Relaxed structures: Ru2Co2NiSi10

Biaxial strain was applied to Ru2Co2NiSi10 in the (001) plane. Positive strain is tensile. Indices refer to the conventional cell of the ordered crystal (Cm). On the tetragonal axes of the simpler crystal in which Co and Ru aren't told apart, (001) is of the type {110}. The atoms and the rest of the lattice relaxed, so that the only stress is the imposed one.

Ru2Co2NiSi10 (Cm), +1% biaxial strain in the (001) plane, relaxed in PBEsol (GPAW):
{"group": "Cm", "cell": {"a": 11.677, "b": 5.852, "c": 8.31, "beta": 134.2}, "sites": [["Co", "2a", 0.2152, 0, 0.8199], ["Co", "2a", 0.4996, 0.5, 0.9979], ["Ni", "2a", 0.2894, 0.5, 0.189], ["Ru", "2a", 0.0833, 0.5, 0.405], ["Ru", "2a", 0.4103, 0, 0.5858], ["Si", "4b", 0.0047, 0.2055, 0.5073], ["Si", "4b", 0.1031, 0.2382, 0.9042], ["Si", "4b", 0.1907, 0.2543, 0.2908], ["Si", "4b", 0.307, 0.2444, 0.7073], ["Si", "4b", 0.3956, 0.2654, 0.0916]]}

Ru2Co2NiSi10 (Cm), +2% biaxial strain in the (001) plane, relaxed in PBEsol (GPAW):
{"group": "Cm", "cell": {"a": 11.503, "b": 5.91, "c": 8.266, "beta": 133.3}, "sites": [["Co", "2a", 0.0019, 0, 0.0008], ["Co", "2a", 0.2885, 0.5, 0.1853], ["Ni", "2a", 0.2117, 0, 0.814], ["Ru", "2a", 0.0874, 0.5, 0.4126], ["Ru", "2a", 0.412, 0, 0.5889], ["Si", "4b", 0.1043, 0.2461, 0.9072], ["Si", "4b", 0.1923, 0.2542, 0.2911], ["Si", "4b", 0.3081, 0.2523, 0.7082], ["Si", "4b", 0.3974, 0.26, 0.0962], ["Si", "4b", 0.4972, 0.2963, 0.4965]]}

Ru2Co2NiSi10 (Cm), +3% biaxial strain in the (001) plane, relaxed in PBEsol (GPAW):
{"group": "Cm", "cell": {"a": 11.357, "b": 5.968, "c": 8.246, "beta": 132.55}, "sites": [["Co", "2a", 0.003, 0, 0.9997], ["Co", "2a", 0.29, 0.5, 0.1872], ["Ni", "2a", 0.2115, 0, 0.8148], ["Ru", "2a", 0.0863, 0.5, 0.412], ["Ru", "2a", 0.4106, 0, 0.588], ["Si", "4b", 0.1043, 0.2529, 0.907], ["Si", "4b", 0.1923, 0.2521, 0.2906], ["Si", "4b", 0.3074, 0.2572, 0.7079], ["Si", "4b", 0.3979, 0.2581, 0.0963], ["Si", "4b", 0.4974, 0.2975, 0.4973]]}

Ru2Co2NiSi10 (Cm), +3% biaxial strain in the (001) plane, other dimensions held, relaxed in PBEsol (GPAW):
{"group": "Cm", "cell": {"a": 11.841, "b": 5.968, "c": 8.466, "beta": 134.14}, "sites": [["Co", "2a", 0.0016, 0, 0.0019], ["Co", "2a", 0.2873, 0.5, 0.1834], ["Ni", "2a", 0.2103, 0, 0.8116], ["Ru", "2a", 0.089, 0.5, 0.413], ["Ru", "2a", 0.4139, 0, 0.5921], ["Si", "4b", 0.104, 0.2394, 0.9078], ["Si", "4b", 0.1929, 0.257, 0.2919], ["Si", "4b", 0.3085, 0.2477, 0.7086], ["Si", "4b", 0.3975, 0.2624, 0.0964], ["Si", "4b", 0.496, 0.2934, 0.4942]]}
